Li2SnI4 (P-1)

This crystal was built from Li2SnI4 (C2/m) by rearranging the Li and Sn atoms into a pattern of space group P-1.

PBEsol: plane-wave DFT (VASP), gave the structure
HSE06: hybrid DFT (VASP), at the PBEsol geometry
PET-OMAD-S+D3(BJ): machine-learned potential, relaxed for itself

Computing times, on virtual CPUs of a shared Intel Xeon server
Method | k-points | One run
PBEsol (VASP) | 4×4×4 | 2 min on 8 CPUs
HSE12 (VASP) | 2×2×2 | 3.2 min on 16 CPUs
HSE06 (VASP) | 2×2×2 | 3.6 min on 16 CPUs
PET-OMAD-S+D3(BJ) | n/a | under 1 s on 1 CPU
One run is the wall time to compute the 14-atom cell from scratch, at fixed geometry with those k-points, plus any analysis of its bands, orbitals and charges, which differs between methods.

Spin-orbit coupling is left out of the properties listed below, though the crystal holds I. The formation energy's elemental references include the I2 molecule.

{"space_group": "P-1 (No. 2)", "abc_angstrom": [8.151, 8.242, 8.617], "angles": [105.09, 104.92, 116.48], "sites": [["Li", "2i", 0.7536, 0.2694, 0.0075], ["Sn", "2i", 0.2486, 0.722, 0.4879], ["Li", "1a", 0, 0, 0], ["Li", "1b", 0, 0, 0.5], ["I", "2i", 0.1953, 0.4393, 0.1429], ["I", "2i", 0.215, 0.4456, 0.6768], ["I", "2i", 0.2906, 0.032, 0.8357], ["I", "2i", 0.2693, 0.0329, 0.3214]]}

Band gap (eV): PBEsol gives 2.18, HSE06 gives 2.90
Formation energy (eV/atom): PBEsol gives −1.068, PET-OMAD-S+D3(BJ) gives −1.211
Volume per atom (Å³): PBEsol gives 32.22, PET-OMAD-S+D3(BJ) gives 29.59
Bulk modulus (GPa): PET-OMAD-S+D3(BJ) gives 22
Harmonic-mean electron mass (m_e): PBEsol gives 0.483

In PBEsol the gap is indirect; the valence edge is mainly I p and Sn s; the conduction edge is mainly Sn p.

At 0 K, PET-OMAD-S+D3(BJ) finds no imaginary vibration at the zone centre.